Relaxed structures: AgZnAsO4

Films of AgZnAsO4 with (100) faces were cut to different thicknesses. Each has the bulk's composition, and bare surfaces. Indices refer to the conventional cell of the ordered crystal (I-4). The in-plane lattice was held at the bulk's, and all atoms relaxed.

AgZnAsO4 (I-4), relaxed in PBEsol (our DFT code):
{"group": "I-4", "cell": {"a": 4.978, "c": 8.199}, "sites": [["Ag", "2a", 0, 0, 0], ["As", "2b", 0, 0, 0.5], ["O", "8g", 0.1709, 0.7755, 0.3818], ["Zn", "2c", 0, 0.5, 0.25]]}

AgZnAsO4 (I-4), relaxed in LDA (SIESTA) (doubtful: it relaxed to a cell whose proportions differ from the given one's by over 8%):
{"group": "I-4", "cell": {"a": 5.034, "c": 7.327}, "sites": [["Ag", "2a", 0, 0, 0], ["As", "2b", 0, 0, 0.5], ["O", "8g", 0.1885, 0.7884, 0.3677], ["Zn", "2c", 0, 0.5, 0.25]]}

The (100) surface of AgZnAsO4 (I-4), 5.0 Å film, relaxed in r2SCAN (our DFT code):
14
Lattice="5.0466 0 0 0 8.0073 0 0 0 17.7241" pbc="T T F"
O 2.439 1.467 6.914
Ag 3.811 3.04 7.232
O 2.235 6.655 7.435
O 4.607 7.938 7.742
As 2.931 0.134 7.798
Zn 0.451 6.302 7.947
O 5.044 4.492 8.255
O 2.526 0.488 9.469
Zn 2.073 2.298 9.777
As 4.639 4.138 9.926
O 2.963 3.934 9.982
O 0.289 2.652 10.289
Ag 3.758 7.043 10.492
O 0.084 5.47 10.81

The (100) surface of AgZnAsO4 (I-4), 5.0 Å film, relaxed in PBEsol (our DFT code):
14
Lattice="4.9781 0 0 0 8.1993 0 0 0 17.7241" pbc="T T F"
O 2.262 1.528 7.035
Ag 3.593 3.089 7.355
O 2.094 6.846 7.517
O 4.482 8.107 7.561
As 2.821 0.14 7.826
Zn 0.29 6.442 7.936
O 4.857 4.596 8.173
O 2.61 0.496 9.551
Zn 2.199 2.342 9.788
As 4.647 4.24 9.898
O 0.396 2.747 10.207
O 2.985 4.007 10.164
Ag 3.874 7.189 10.369
O 0.227 5.627 10.689

The (100) surface of AgZnAsO4 (I-4), 7.5 Å film, relaxed in r2SCAN (our DFT code):
21
Lattice="5.0466 0 0 0 8.0073 0 0 0 20.2132" pbc="T T F"
O 2.025 1.515 6.558
O 3.388 7.001 6.641
As 2.45 0.168 7.423
Ag 2.996 3.269 7.561
Zn 4.687 6.35 7.815
O 1.201 7.287 8.188
O 3.372 0.737 8.767
O 4.257 4.805 8.869
O 1.153 2.979 9.314
Ag 0 0.09 10.107
Zn 2.523 1.851 10.107
As 0 3.907 10.107
O 3.894 2.979 10.899
O 0.789 4.805 11.344
O 1.675 0.737 11.447
O 3.846 7.287 12.025
Zn 0.36 6.35 12.398
Ag 2.05 3.269 12.652
As 2.597 0.168 12.79
O 1.658 7.001 13.573
O 3.021 1.515 13.655

The (100) surface of AgZnAsO4 (I-4), 7.5 Å film, relaxed in PBEsol (our DFT code):
21
Lattice="4.9781 0 0 0 8.1993 0 0 0 20.2132" pbc="T T F"
O 2.031 1.561 6.632
O 3.453 7.255 6.665
As 2.479 0.192 7.48
Ag 3.03 3.275 7.615
Zn 4.659 6.49 7.875
O 1.264 7.421 8.24
O 3.387 0.79 8.835
O 4.185 4.905 8.841
O 1.155 3.09 9.287
Zn 2.489 1.942 10.107
As 0 4.008 10.107
Ag 0 8.136 10.107
O 3.823 3.09 10.926
O 1.591 0.79 11.378
O 0.793 4.905 11.372
O 3.715 7.421 11.973
Zn 0.319 6.49 12.338
Ag 1.948 3.275 12.598
As 2.499 0.192 12.733
O 1.525 7.255 13.548
O 2.947 1.561 13.581

The (100) surface of AgZnAsO4 (I-4), 7.5 Å film, relaxed in HSE06 (our DFT code):
21
Lattice="5.0444 0 0 0 8.3463 0 0 0 20.2132" pbc="T T F"
O 1.985 1.435 6.513
O 3.368 7.299 6.757
Ag 2.838 3.304 7.437
As 2.423 0.157 7.465
Zn 4.695 6.598 7.878
O 1.156 7.653 8.231
O 3.315 0.833 8.767
O 4.305 4.996 8.852
O 1.165 3.167 9.353
Ag 0 0.223 10.107
Zn 2.522 1.99 10.107
As 0 4.108 10.107
O 3.879 3.167 10.86
O 1.73 0.833 11.446
O 0.739 4.996 11.362
O 3.888 7.653 11.982
Zn 0.349 6.598 12.335
As 2.621 0.157 12.748
Ag 2.206 3.304 12.776
O 1.677 7.299 13.456
O 3.059 1.435 13.7

The (100) surface of AgZnAsO4 (I-4), 7.5 Å film, relaxed in LDA (SIESTA):
21
Lattice="5.0291 0 0 0 7.3503 0 0 0 20.2132" pbc="T T F"
O 3.44 6.357 6.519
O 1.92 1.503 6.576
As 2.479 0.147 7.395
Ag 2.862 3.197 7.633
Zn 4.754 5.856 7.736
O 1.364 6.48 8.293
O 3.504 0.743 8.698
O 4.107 4.504 8.953
O 1.096 2.617 9.198
Zn 2.515 1.642 10.107
As 0 3.563 10.107
Ag 0 7.328 10.107
O 3.933 2.617 11.015
O 0.922 4.504 11.26
O 1.525 0.743 11.515
O 3.665 6.48 11.92
Zn 0.275 5.856 12.477
Ag 2.167 3.197 12.581
As 2.55 0.147 12.818
O 3.109 1.503 13.637
O 1.589 6.357 13.694

The (100) surface of AgZnAsO4 (I-4), 12.4 Å film, relaxed in r2SCAN (our DFT code):
35
Lattice="5.0466 0 0 0 8.0073 0 0 0 25.1913" pbc="T T F"
O 1.933 1.54 6.648
O 3.369 7.113 6.637
As 2.418 0.203 7.504
Ag 2.972 3.249 7.494
Zn 4.68 6.378 7.73
O 1.191 7.257 8.222
O 4.235 4.729 8.598
O 3.325 0.739 8.87
O 0.951 2.821 9.352
As 4.964 3.978 9.969
Zn 2.495 1.953 10.131
Ag 0.031 7.961 10.172
O 3.714 3.272 10.88
O 0.72 5.088 10.961
O 1.667 0.874 11.532
O 3.612 6.897 11.761
Ag 2.523 4.265 12.596
Zn 0 5.872 12.596
As 2.523 7.89 12.596
O 1.435 6.897 13.431
O 3.379 0.874 13.66
O 4.326 5.088 14.23
O 1.332 3.272 14.311
Ag 5.016 7.961 15.02
Zn 2.552 1.953 15.06
As 0.083 3.978 15.222
O 4.096 2.821 15.839
O 1.721 0.739 16.321
O 0.811 4.729 16.593
O 3.856 7.257 16.969
Zn 0.367 6.378 17.461
As 2.628 0.203 17.687
Ag 2.075 3.249 17.697
O 3.114 1.54 18.543
O 1.677 7.113 18.554

The (100) surface of AgZnAsO4 (I-4), 12.4 Å film, relaxed in PBEsol (our DFT code):
35
Lattice="4.9781 0 0 0 8.1993 0 0 0 25.1913" pbc="T T F"
O 3.465 7.389 6.719
O 1.927 1.571 6.779
As 2.457 0.221 7.618
Ag 2.973 3.251 7.591
Zn 4.659 6.502 7.841
O 1.276 7.359 8.305
O 4.159 4.812 8.584
O 3.324 0.784 9.013
O 0.908 2.887 9.401
As 4.87 4.079 9.999
Zn 2.441 2.029 10.206
Ag 0.069 8.041 10.174
O 3.603 3.413 10.941
O 0.706 5.238 10.948
O 1.599 0.879 11.548
O 3.563 7.061 11.74
Ag 2.489 4.51 12.596
Zn 0 6.017 12.596
As 2.489 8.079 12.596
O 1.415 7.061 13.451
O 3.379 0.879 13.643
O 4.272 5.238 14.243
O 1.375 3.413 14.25
Zn 2.537 2.029 14.985
Ag 4.909 8.041 15.018
As 0.108 4.079 15.192
O 4.07 2.887 15.79
O 1.654 0.784 16.178
O 0.819 4.812 16.607
O 3.702 7.359 16.886
Zn 0.32 6.502 17.351
As 2.521 0.221 17.574
Ag 2.005 3.251 17.601
O 3.051 1.571 18.412
O 1.513 7.389 18.472

The (100) surface of AgZnAsO4 (I-4), 12.4 Å film, relaxed in HSE06 (our DFT code):
35
Lattice="5.0444 0 0 0 8.3463 0 0 0 25.1913" pbc="T T F"
O 2.104 1.553 6.595
O 3.294 7.351 6.774
Ag 3.195 3.265 7.36
As 2.407 0.219 7.532
Zn 4.688 6.598 7.764
O 1.038 7.775 8.165
O 4.329 4.878 8.537
O 3.246 0.768 8.921
O 0.908 2.94 9.414
As 4.942 4.138 9.964
Zn 2.458 2.051 10.142
Ag 5.041 0.059 10.196
O 3.632 3.468 10.802
O 0.659 5.235 10.989
O 1.699 0.882 11.524
O 3.632 7.241 11.799
Ag 2.522 4.401 12.596
Zn 0 6.155 12.596
As 2.522 8.229 12.596
O 1.412 7.241 13.392
O 3.346 0.882 13.667
O 4.386 5.235 14.203
O 1.412 3.468 14.389
Ag 0.003 0.059 14.996
Zn 2.586 2.051 15.049
As 0.102 4.138 15.227
O 4.137 2.94 15.777
O 1.799 0.768 16.271
O 0.716 4.878 16.655
O 4.007 7.775 17.026
Zn 0.356 6.598 17.427
As 2.638 0.219 17.659
Ag 1.849 3.265 17.831
O 1.751 7.351 18.417
O 2.94 1.553 18.596
